Tetragonal Sr8VPt3O16 from first principles

The starting structure is that of Sr8RuRh3O16 (I-4), with Ru replaced by V, and Rh replaced by Pt.

VASP relaxed the atoms and the lattice in PBE+U, with PBE PAW potentials (O, V_pv, Sr_sv, Pt), a 520 eV cutoff, Gaussian smearing of 0.05 eV, U = 3.25 eV on V d and 4×4×4 k-points along the computed cell's own vectors. r2SCAN was run once at that geometry, with no U, from the same starting spins. The spins are collinear and spin–orbit coupling is left out, so no moment has an orbital part. An atom's moment is the part within a sphere round it, so the atoms' moments needn't add up to the cell's. In a test, such moments on V to Ni lay typically 0.2 to 0.4 μB from measured ordered moments.

Computing times, on virtual CPUs of a shared Intel Xeon server
Method | k-points | Work | Runs | Total CPU time
PBE+U (VASP) | 4×4×4 | 1 cell of 28 atoms, relaxed | 4 | 2.4 h
r2SCAN (VASP) | 4×4×4 | 1 cell of 28 atoms, fixed geometry | 1 | 1.7 h
A total includes any relaxation, mostly from another method's geometry, and further runs for band edges, spin states, other properties or references, whose cells and meshes can differ.

The PBE+U formation energy is against the pure elements, each relaxed by the same method but with no U on V. It includes the fitted corrections of Wang et al. (2021) that the Materials Project uses: −0.687 eV for each O and −1.700 eV for each V. In a test on known compounds, such values lay typically 0.05 eV per atom from measured enthalpies, and over 0.18 in one case of ten. It doesn't show whether the crystal is stable against other compounds.

Property | Method and value
Net spin moment of the 28-atom cell | PBE+U gives 1.00 μB, r2SCAN gives 1.01 μB
Formation energy | PBE+U gives −2.475 eV/atom
Volume | PBE+U gives 14.31 Å³ per atom

In PBE+U the state given has parallel spins, and a gap at the computed k-points. Its spins started with sizes of 3 μB on V. The crystal was relaxed from a start with parallel spins. No other order was tried, so the true one is left open. The relaxation kept the symmetry of the atoms and their starting spins. Any distortions of under 0.02 Å were then averaged out.

The crystal is tetragonal, I-4 (No. 82), with a = 5.553 Å, c = 25.978 Å. These and the sites are of the conventional cell, and the computed one has 28 atoms.

Element | Site | Position | Spin moment in PBE+U (μB) | Spin moment in r2SCAN (μB)
O | 4f | 1/2, 0, 0.1744 | −0.03 | −0.03
O | 4f | 0, 1/2, 0.1701 | 0.00 | 0.00
O | 4e | 0, 0, 0.4192 | 0.00 | 0.00
O | 4e | 0, 0, 0.0808 | 0.00 | 0.00
O | 8g | 0.3164, 0.1836, 0.0005 | 0.00 | 0.00
O | 8g | 0.2117, 0.2053, 1/4 | 0.00 | 0.01
V | 2d | 1/2, 0, 1/4 | 0.99 | 0.94
Sr | 4f | 1/2, 0, 0.0764 | 0.00 | 0.00
Sr | 4f | 0, 1/2, 0.0757 | 0.00 | 0.00
Sr | 4e | 0, 0, 0.3224 | 0.00 | 0.00
Sr | 4e | 0, 0, 0.1776 | 0.00 | 0.00
Pt | 2c | 0, 1/2, 1/4 | 0.02 | 0.05
Pt | 2b | 0, 0, 1/2 | 0.00 | 0.00
Pt | 2a | 0, 0, 0 | 0.00 | 0.00